Crystal record: CdPb3Zn4Se8 (P3m1)

CdPb3Zn4Se8 was derived from CdHg3Zn4S8 (P3m1; itself made from ZnS by substitution) by replacing S by Se, then replacing Hg by Pb.

Our DFT code relaxed the cell in HSE06, with our DFT code's soft PAW datasets, plane waves to 420 eV, Gaussian smearing of 0.02 eV. A copy was also relaxed with r2SCAN (our DFT code) and the hybrid CAM-B3LYP+SOC (our DFT code).

Computing times, on virtual CPUs of a shared AMD EPYC server
Method | k-points | One run
HSE06 (our DFT code) | 7×7×1 | 79 s on 6 CPUs
HSE06 (VASP) | 4×4×1 | not given
r2SCAN (our DFT code) | 7×7×1 | 92 s on 1 CPU
r2SCAN+rVV10 (our DFT code) | 7×7×1 | 31 s on 2 CPUs
CAM-B3LYP+SOC (our DFT code) | 4×4×1 | 4.8 min on 16 CPUs
One run is the wall time to compute the 16-atom cell from scratch, at fixed geometry with those k-points, plus any analysis of its bands, orbitals and charges, which differs between methods. Semilocal runs correct the energies, forces and stresses of HSE06 (VASP) and CAM-B3LYP+SOC (our DFT code) for a coarse k-mesh, and a single run's time leaves them out.

A machine-learned potential finds that this structure, once disturbed, distorts and gains at least 50 meV per atom. CAM-B3LYP is a long-range-corrected hybrid that was made for molecules, and leaves out a solid's screening. CAM-B3LYP typically makes a semiconductor's gap 2.5 eV too wide.

The crystal is trigonal (P3m1). Its primitive cell in extended XYZ format, in Å:
16
Lattice="2.0767 0 3.5969 -4.1534 0 0 0 -31.0324 0" pbc="T T T"
Se -2.077 -17.45 1.199
Se 0 -30.718 0
Se 0 -6.143 2.398
Se 0 -10.967 0
Se 0 -26.974 2.398
Se 0 -14.236 2.398
Se 0 -22.186 0
Se -2.077 -2.925 1.199
Zn 0 -3.582 2.398
Zn -2.077 -0.37 1.199
Zn 0 -11.691 2.398
Zn -2.077 -14.888 1.199
Cd 0 -27.982 0
Pb 0 -23.743 2.398
Pb 0 -7.676 0
Pb 0 -18.983 0

Property | HSE06 | r2SCAN | CAM-B3LYP+SOC
Band gap (eV) | 0.77 | 0.30 | 2.50
Formation energy (eV/atom) | −0.636 | −0.643 | n/a
Volume per atom (Å³) | 28.98 | 28.56 | 29.34
Harmonic-mean electron mass (m_e) | n/a | 0.942 | n/a

In HSE06 the gap is indirect; the valence edge is mainly Se p. PBEsol in our DFT code disagrees on the formation energy, giving −0.471 eV/atom.

At 0 K, PBEsol in our DFT code finds a vibration that is very soft or unstable.